Tetragonal TiAgZnSn from first principles

TiAgZnSn was built from TiAgZnIn (P4mm) by replacing In by Sn.

The geometry is from r2SCAN (our DFT code, 500 eV cutoff) under symmetry constraints. Values from the hybrid HSE06 (our DFT code) follow a separate relaxation.

Computing times, on virtual CPUs of a shared AMD EPYC server
Method | k-points | One run
r2SCAN (our DFT code) | 12×12×5 | 36 s on 1 CPU
LAK (VASP) | 12×12×5 | not given
HSE06 (our DFT code) | 10×10×4 | 1.7 min on 2 CPUs
HISS (our DFT code) | 10×10×4 | 1.8 min on 2 CPUs
One run is the wall time to compute the 4-atom cell from scratch, at fixed geometry with those k-points, plus any analysis of its bands, orbitals and charges, which differs between methods.

A machine-learned potential finds that this structure, once disturbed, distorts and gains at least 18 meV per atom. The plasma energy is the unscreened one, from the bands' slopes on the Fermi surface, which was sampled on a fine grid of its own, and not on the k-mesh. It is not the plasmon's energy, which is shifted by transitions between bands. Among metals that have been measured, Drude fits to optical data mostly come within 10% of such values for simple and noble metals. They are up to about 40% lower for transition metals and their compounds, and lower still for strongly correlated ones. The mean over directions is a root mean square, and can be far from the value in any one direction: here the values in the basal plane and along c differ by a factor of up to 2.4. The product ρλ of resistivity and mean free path follows from the Fermi surface alone, which was sampled on a fine grid of its own, and not on the k-mesh. It assumes one mean free path λ for all electrons, and gives neither ρ nor λ by itself. The smaller it is, the less resistivity a thin film's or wire's surfaces add. As a guide to real films it is rough: among metals that have been measured, fits to resistivity against thickness match it for some, and are larger for most, at times tenfold. The mean over directions is a harmonic one, and can be far from the value in any one direction: here the values in the basal plane and along c differ by a factor of up to 4.0. HSE06 tends to make a metal's bands too wide and its moments too large, so a GGA is often nearer to measurement.

data_TiAgZnSn
_symmetry_space_group_name_H-M 'P4mm'
_symmetry_Int_Tables_number 99
_cell_length_a 3.032
_cell_length_b 3.032
_cell_length_c 7.792
_cell_angle_alpha 90
_cell_angle_beta 90
_cell_angle_gamma 90
loop_
_atom_site_label
_atom_site_fract_x
_atom_site_fract_y
_atom_site_fract_z
Ti1 0 0 0.0073
Zn1 0.5 0.5 0.2217
Ag1 0 0 0.4365
Sn1 0.5 0.5 0.7322

At 0 K, PBEsol in our DFT code finds almost no stiffness against one strain.

Method | Formation energy (eV/atom) | Volume per atom (Å³) | Drude plasma energy (mean over directions), in eV | Resistivity times mean free path, ρλ (mean over directions), in 10⁻¹⁶ Ω m²
r2SCAN | −0.064 | 17.91 | 3.67 | 17.0
HSE06 | −0.075 | 18.10 | n/a | n/a

It has no band gap in r2SCAN, and the states at the Fermi level are mainly Ti d. It has none in HSE06 or HISS either.